Relaxed structures: Sc4AlN5

Films of Sc4AlN5 with (010) faces were cut to different thicknesses. Each has the bulk's composition, and bare surfaces. The in-plane lattice was held at the bulk's, and all atoms relaxed.

The (010) surface of Sc4AlN5 (Immm), 4.4 Å film, relaxed in r2SCAN:
20
Lattice="15.5693 0 0 0 3.114 0 0 0 15.2163" pbc="T T F"
N 0 0 6.296
Sc 1.58 1.557 6.356
Sc 13.99 1.557 6.356
N 3.178 0 6.489
N 12.392 0 6.489
Sc 4.778 1.557 6.598
Sc 10.792 1.557 6.598
N 6.381 0 6.732
N 9.188 0 6.732
Al 7.785 1.557 6.928
Al 0 0 8.288
N 1.403 1.557 8.485
N 14.166 1.557 8.485
Sc 3.007 0 8.618
Sc 12.562 0 8.618
N 4.607 1.557 8.728
N 10.962 1.557 8.728
Sc 6.205 0 8.86
Sc 9.364 0 8.86
N 7.785 1.557 8.92

The (010) surface of Sc4AlN5 (Immm), 4.4 Å film, relaxed in PBEsol:
20
Lattice="15.479 0 0 0 3.0995 0 0 0 15.2163" pbc="T T F"
N 0 0 6.291
Sc 1.57 1.55 6.364
Sc 13.909 1.55 6.364
N 3.156 0 6.497
N 12.323 0 6.497
Sc 4.749 1.55 6.604
Sc 10.73 1.55 6.604
N 6.337 0 6.73
N 9.142 0 6.73
Al 7.74 1.55 6.927
Al 0 0 8.289
N 1.402 1.55 8.486
N 14.077 1.55 8.486
Sc 2.991 0 8.613
Sc 12.488 0 8.613
N 4.584 1.55 8.719
N 10.896 1.55 8.719
Sc 6.169 0 8.853
Sc 9.31 0 8.853
N 7.74 1.55 8.925

The (010) surface of Sc4AlN5 (Immm), 6.6 Å film, relaxed in r2SCAN:
30
Lattice="15.5693 0 0 0 3.114 0 0 0 17.4326" pbc="T T F"
N 3.157 0 6.516
N 6.365 0 6.521
N 9.204 0 6.521
N 12.412 0 6.516
Sc 4.749 1.557 6.494
Sc 10.821 1.557 6.494
N 0 0 6.607
Sc 1.552 1.557 6.563
Sc 14.018 1.557 6.563
Al 7.785 1.557 6.69
Al 0 0 8.716
Sc 3.122 0 8.716
Sc 6.253 0 8.716
Sc 9.316 0 8.716
Sc 12.447 0 8.716
N 1.479 1.557 8.716
N 4.693 1.557 8.716
N 7.785 1.557 8.716
N 10.876 1.557 8.716
N 14.091 1.557 8.716
Al 7.785 1.557 10.742
N 0 0 10.826
N 3.157 0 10.916
N 6.365 0 10.912
N 9.204 0 10.912
N 12.412 0 10.916
Sc 1.552 1.557 10.87
Sc 4.749 1.557 10.938
Sc 10.821 1.557 10.938
Sc 14.018 1.557 10.87

The (010) surface of Sc4AlN5 (Immm), 6.6 Å film, relaxed in PBEsol:
30
Lattice="15.479 0 0 0 3.0995 0 0 0 17.4326" pbc="T T F"
N 3.136 0 6.532
N 6.32 0 6.526
N 9.159 0 6.526
N 12.343 0 6.532
Sc 4.719 1.55 6.512
Sc 10.76 1.55 6.512
N 0 0 6.609
Sc 1.543 1.55 6.575
Sc 13.936 1.55 6.575
Al 7.74 1.55 6.695
Al 0 0 8.716
Sc 3.103 0 8.716
Sc 6.218 0 8.716
Sc 9.262 0 8.716
Sc 12.376 0 8.716
N 1.477 1.55 8.716
N 4.669 1.55 8.716
N 7.74 1.55 8.716
N 10.81 1.55 8.716
N 14.002 1.55 8.716
Al 7.74 1.55 10.738
N 0 0 10.824
N 3.136 0 10.901
N 6.32 0 10.906
N 9.159 0 10.906
N 12.343 0 10.901
Sc 1.543 1.55 10.858
Sc 4.719 1.55 10.921
Sc 10.76 1.55 10.921
Sc 13.936 1.55 10.858

The (010) surface of Sc4AlN5 (Immm), 8.9 Å film, relaxed in r2SCAN:
40
Lattice="15.5693 0 0 0 3.114 0 0 0 19.6489" pbc="T T F"
N 0 0 6.517
N 3.172 0 6.492
N 12.397 0 6.492
Sc 1.563 1.557 6.487
Sc 4.777 1.557 6.52
Sc 10.792 1.557 6.52
Sc 14.006 1.557 6.487
N 6.38 0 6.592
N 9.189 0 6.592
Al 7.785 1.557 6.77
Al 0 0 8.601
N 1.46 1.557 8.635
N 14.109 1.557 8.635
Sc 3.106 0 8.668
Sc 12.464 0 8.668
N 4.678 1.557 8.713
N 10.892 1.557 8.713
Sc 6.262 0 8.793
Sc 9.308 0 8.793
N 7.785 1.557 8.823
N 0 0 10.826
N 3.107 0 10.936
N 12.462 0 10.936
Sc 1.523 1.557 10.856
Sc 14.046 1.557 10.856
N 6.324 0 11.014
N 9.245 0 11.014
Sc 4.679 1.557 10.981
Al 7.785 1.557 11.047
Sc 10.89 1.557 10.981
Al 0 0 12.879
Sc 3.008 0 13.129
Sc 12.561 0 13.129
N 1.404 1.557 13.057
N 7.785 1.557 13.132
N 14.165 1.557 13.057
Sc 6.221 0 13.162
Sc 9.348 0 13.162
N 4.612 1.557 13.157
N 10.957 1.557 13.157

The (010) surface of Sc4AlN5 (Immm), 8.9 Å film, relaxed in PBEsol:
40
Lattice="15.479 0 0 0 3.0995 0 0 0 19.6489" pbc="T T F"
N 0 0 6.531
N 3.152 0 6.513
N 12.327 0 6.513
Sc 1.555 1.55 6.507
Sc 4.745 1.55 6.542
Sc 10.734 1.55 6.542
Sc 13.924 1.55 6.507
N 6.336 0 6.605
N 9.143 0 6.605
Al 7.74 1.55 6.785
Al 0 0 8.617
N 1.461 1.55 8.643
N 14.018 1.55 8.643
Sc 3.086 0 8.678
Sc 12.393 0 8.678
N 4.653 1.55 8.719
N 10.826 1.55 8.719
Sc 6.222 0 8.798
Sc 9.257 0 8.798
N 7.74 1.55 8.837
N 0 0 10.811
N 3.086 0 10.93
N 12.393 0 10.93
Sc 1.517 1.55 10.85
Sc 13.962 1.55 10.85
N 6.278 0 11.006
N 9.201 0 11.006
Sc 4.653 1.55 10.971
Al 7.74 1.55 11.032
Sc 10.826 1.55 10.971
Al 0 0 12.864
N 1.404 1.55 13.044
N 14.075 1.55 13.044
Sc 2.994 0 13.107
Sc 6.185 0 13.142
Sc 9.294 0 13.142
Sc 12.485 0 13.107
N 4.588 1.55 13.136
N 7.74 1.55 13.118
N 10.891 1.55 13.136
